Trigonal LaMn12B6 from first principles

The starting structure is that of LaCo12B6 (R-3m), with Co replaced by Mn.

VASP relaxed the atoms and the lattice in PBE, with PBE PAW potentials (B, Mn_pv, La), a 520 eV cutoff, Gaussian smearing of 0.1 eV and 5×5×5 k-points along the computed cell's own vectors. The spins are collinear and spin–orbit coupling is left out, so no moment has an orbital part. An atom's moment is the part within a sphere round it, so the atoms' moments needn't add up to the cell's. In a test, such moments on V to Ni lay typically 0.2 to 0.4 μB from measured ordered moments. In a test, a search of spin orders like the one below ended with antiparallel spins for three in four known antiferromagnets, and with parallel ones for seven in eight ferromagnets.

Computing times, on virtual CPUs of a shared Intel Xeon server
Method | k-points | Work | Runs | Total CPU time
PBE (VASP) | 5×5×5 | 1 cell of 19 atoms, relaxed | 7 | 14 h
A total includes any relaxation, mostly from another method's geometry, and further runs for band edges, spin states, other properties or references, whose cells and meshes can differ.

The PBE formation energy is against the pure elements, each relaxed by the same method, and has no fitted corrections. In a test on known compounds, such values lay typically 0.05 eV per atom from measured enthalpies, and over 0.18 in one case of ten. It doesn't show whether the crystal is stable against other compounds.

Net spin moment of the 19-atom cell: PBE gives 12.28 μB
Formation energy: PBE gives −0.241 eV/atom
Volume: PBE gives 10.57 Å³ per atom

In PBE the state given has parallel spins, and no gap or one of under 0.1 eV. Its spins started with sizes of 4 μB on Mn. The crystal was first relaxed from a start with parallel spins, and two other patterns of signs were then tried at that geometry. The first state is the one given. The nearest other had antiparallel spins that don't cancel, with a net moment of 4.08 μB for this cell, and lay 9 meV per atom of Mn above it. So small a difference leaves the true order open. The relaxation kept the symmetry of the atoms and their starting spins. Any distortions of under 0.02 Å were then averaged out.

The crystal is trigonal (R-3m). Its 19-atom cell in JSON:
{"lattice_angstrom": [[4.8016, 2.7722, 2.514], [-4.8016, 2.7722, 2.514], [0.0, -5.5444, 2.514]], "species": ["B", "B", "B", "B", "B", "B", "Mn", "Mn", "Mn", "Mn", "Mn", "Mn", "Mn", "Mn", "Mn", "Mn", "Mn", "Mn", "La"], "fractional": [[0.304, 0.7635, 0.7635], [0.7635, 0.304, 0.7635], [0.7635, 0.7635, 0.304], [0.696, 0.2365, 0.2365], [0.2365, 0.696, 0.2365], [0.2365, 0.2365, 0.696], [0.8727, 0.5, 0.1273], [0.1273, 0.8727, 0.5], [0.5, 0.1273, 0.8727], [0.8727, 0.1273, 0.5], [0.5, 0.8727, 0.1273], [0.1273, 0.5, 0.8727], [0.8157, 0.5447, 0.5447], [0.5447, 0.8157, 0.5447], [0.5447, 0.5447, 0.8157], [0.1843, 0.4553, 0.4553], [0.4553, 0.1843, 0.4553], [0.4553, 0.4553, 0.1843], [0.0, 0.0, 0.0]]}

Spin moments in μB, in the same order of atoms:
PBE: −0.08 −0.08 −0.08 −0.08 −0.08 −0.08 0.56 0.56 0.56 0.56 0.56 0.56 1.56 1.56 1.56 1.56 1.56 1.56 −0.03